Relaxed structures: In2Al2PAs3

Hydrostatic pressure was applied to In2Al2PAs3. The atoms and the lattice relaxed at each pressure.

In2Al2PAs3 (Cmmm), unstable to distortion according to a learned potential, relaxed in r2SCAN (VASP):
{"group": "Cmmm", "cell": {"a": 7.766, "b": 10.855, "c": 3.847}, "sites": [["Al", "4h", 0.2408, 0.5, 0.5], ["As", "2a", 0, 0, 0], ["As", "4f", 0.25, 0.25, 0.5], ["In", "4i", 0, 0.2536, 0], ["P", "2b", 0, 0.5, 0]]}

In2Al2PAs3 (Cmmm), unstable to distortion according to a learned potential, relaxed in PBEsol (VASP):
{"group": "Cmmm", "cell": {"a": 7.737, "b": 10.83, "c": 3.819}, "sites": [["Al", "4h", 0.2396, 0.5, 0.5], ["As", "2a", 0, 0, 0], ["As", "4f", 0.25, 0.25, 0.5], ["In", "4i", 0, 0.254, 0], ["P", "2b", 0, 0.5, 0]]}

In2Al2PAs3 (Cmmm), unstable to distortion according to a learned potential, relaxed in mBEEF (VASP):
{"group": "Cmmm", "cell": {"a": 7.718, "b": 10.811, "c": 3.827}, "sites": [["Al", "4h", 0.2399, 0.5, 0.5], ["As", "2a", 0, 0, 0], ["As", "4f", 0.25, 0.25, 0.5], ["In", "4i", 0, 0.2525, 0], ["P", "2b", 0, 0.5, 0]]}

In2Al2PAs3 (Cmmm), at 2 GPa, relaxed in r2SCAN (VASP):
{"group": "Cmmm", "cell": {"a": 7.706, "b": 10.771, "c": 3.818}, "sites": [["Al", "4h", 0.241, 0.5, 0.5], ["As", "2a", 0, 0, 0], ["As", "4f", 0.25, 0.25, 0.5], ["In", "4i", 0, 0.2535, 0], ["P", "2b", 0, 0.5, 0]]}

In2Al2PAs3 (Cmmm), at 2 GPa, relaxed in PBEsol (VASP):
{"group": "Cmmm", "cell": {"a": 7.678, "b": 10.746, "c": 3.791}, "sites": [["Al", "4h", 0.2399, 0.5, 0.5], ["As", "2a", 0, 0, 0], ["As", "4f", 0.25, 0.25, 0.5], ["In", "4i", 0, 0.254, 0], ["P", "2b", 0, 0.5, 0]]}

In2Al2PAs3 (Cmmm), at 2 GPa, relaxed in mBEEF (VASP):
{"group": "Cmmm", "cell": {"a": 7.656, "b": 10.728, "c": 3.799}, "sites": [["Al", "4h", 0.2407, 0.5, 0.5], ["As", "2a", 0, 0, 0], ["As", "4f", 0.25, 0.25, 0.5], ["In", "4i", 0, 0.2532, 0], ["P", "2b", 0, 0.5, 0]]}

In2Al2PAs3 (Cmmm), at 4 GPa, relaxed in r2SCAN (VASP):
{"group": "Cmmm", "cell": {"a": 7.656, "b": 10.699, "c": 3.792}, "sites": [["Al", "4h", 0.2412, 0.5, 0.5], ["As", "2a", 0, 0, 0], ["As", "4f", 0.25, 0.25, 0.5], ["In", "4i", 0, 0.2534, 0], ["P", "2b", 0, 0.5, 0]]}

In2Al2PAs3 (Cmmm), at 4 GPa, relaxed in PBEsol (VASP):
{"group": "Cmmm", "cell": {"a": 7.628, "b": 10.669, "c": 3.765}, "sites": [["Al", "4h", 0.2401, 0.5, 0.5], ["As", "2a", 0, 0, 0], ["As", "4f", 0.25, 0.25, 0.5], ["In", "4i", 0, 0.2539, 0], ["P", "2b", 0, 0.5, 0]]}

In2Al2PAs3 (Cmmm), at 4 GPa, relaxed in mBEEF (VASP):
{"group": "Cmmm", "cell": {"a": 7.589, "b": 10.651, "c": 3.779}, "sites": [["Al", "4h", 0.2419, 0.5, 0.5], ["As", "2a", 0, 0, 0], ["As", "4f", 0.25, 0.25, 0.5], ["In", "4i", 0, 0.2542, 0], ["P", "2b", 0, 0.5, 0]]}

In2Al2PAs3 (Cmmm), at 8 GPa, relaxed in r2SCAN (VASP):
{"group": "Cmmm", "cell": {"a": 7.56, "b": 10.569, "c": 3.747}, "sites": [["Al", "4h", 0.2417, 0.5, 0.5], ["As", "2a", 0, 0, 0], ["As", "4f", 0.25, 0.25, 0.5], ["In", "4i", 0, 0.2535, 0], ["P", "2b", 0, 0.5, 0]]}

In2Al2PAs3 (Cmmm), at 8 GPa, relaxed in PBEsol (VASP):
{"group": "Cmmm", "cell": {"a": 7.536, "b": 10.537, "c": 3.72}, "sites": [["Al", "4h", 0.2406, 0.5, 0.5], ["As", "2a", 0, 0, 0], ["As", "4f", 0.25, 0.25, 0.5], ["In", "4i", 0, 0.2539, 0], ["P", "2b", 0, 0.5, 0]]}

In2Al2PAs3 (Cmmm), at 8 GPa, relaxed in mBEEF (VASP):
{"group": "Cmmm", "cell": {"a": 7.503, "b": 10.521, "c": 3.73}, "sites": [["Al", "4h", 0.2424, 0.5, 0.5], ["As", "2a", 0, 0, 0], ["As", "4f", 0.25, 0.25, 0.5], ["In", "4i", 0, 0.2547, 0], ["P", "2b", 0, 0.5, 0]]}
